LaRuC2 (Amm2)

LaRuC2 was derived from LaCoC2 (Amm2) by replacing Co by Ru.

Structure relaxed by PBEsol in a DFT program. Relaxed separately: the machine-learned potential PET-OMat-S.

Computing times, on virtual CPUs of a shared Intel Xeon server
Method | k-points | One run
PBEsol | 10×10×10 | 73 s on 1 CPU
r2SCAN | 10×10×10 | 1.9 min on 1 CPU
HSE06 | 8×8×8 | 2.3 min on 2 CPUs
PET-OMat-S | n/a | under 1 s on 1 CPU
PBEsol+DMFT (w2dynamics) | 12×12×12 | not given
One run is the wall time to compute the 4-atom cell from scratch, at fixed geometry with those k-points, plus any analysis of its bands, orbitals and charges, which differs between methods. DMFT's k-points and times are for primitive cells, which can have fewer atoms, and one run covers its bands and all the iterations of its loop.

PBEsol: This metal's shear constants change too much with the k-mesh or smearing to give. The formation energy's elemental references include diamond-cubic C. The plasma energy is the unscreened one, from the bands' slopes on the Fermi surface, which was sampled on a fine grid of its own, and not on the k-mesh. It is not the plasmon's energy, which is shifted by transitions between bands. Among metals that have been measured, Drude fits to optical data mostly come within 10% of such values for simple and noble metals. They are up to about 40% lower for transition metals and their compounds, and lower still for strongly correlated ones. The mean over directions is a root mean square. The resistivity is only the part that phonons cause in a perfect, ordered crystal, by the Boltzmann equation with harmonic phonons and no thermal expansion. In tests, half of 74 compounds measured 1.1 to 2 times r2SCAN's value, or 1.2 to 2.1 times PBEsol's, in part from their defects. A quarter measured more, carbides often several times as much, and a few about a third less than was computed. The mean over directions is the inverse of the mean conductivity, and is near a polycrystal's value.

{"space_group": "Amm2 (No. 38)", "abc_angstrom": [4.036, 4.73, 6.2], "angles": [90, 90, 90], "sites": [["C", "4e", 0.5, 0.1468, 0.3009], ["Ru", "2b", 0.5, 0, 0.6228], ["La", "2a", 0, 0, 0.0068]]}

Property | PBEsol | PET-OMat-S
Formation energy (eV/atom) | −0.175 | −0.214
Volume per atom (Å³) | 14.80 | 15.28
Resistivity from phonons at 300 K (mean over directions), in μΩ cm | 62.4 | n/a
Drude plasma energy (mean over directions), in eV | 3.58 | n/a

It has no band gap in PBEsol. It has none in HSE06 either. Dynamical mean-field theory (PBEsol+DMFT in w2dynamics; U = 4.7 eV and J = 0.62 eV on Ru d; no 4f states) describes the paramagnet at 600 K. Such results depend on U and J. The paramagnet is a Fermi liquid. It has a mass enhancement of 1.1 and no large unscreened d moment.

At 0 K, PBEsol finds no imaginary vibration in a supercell of 192 atoms.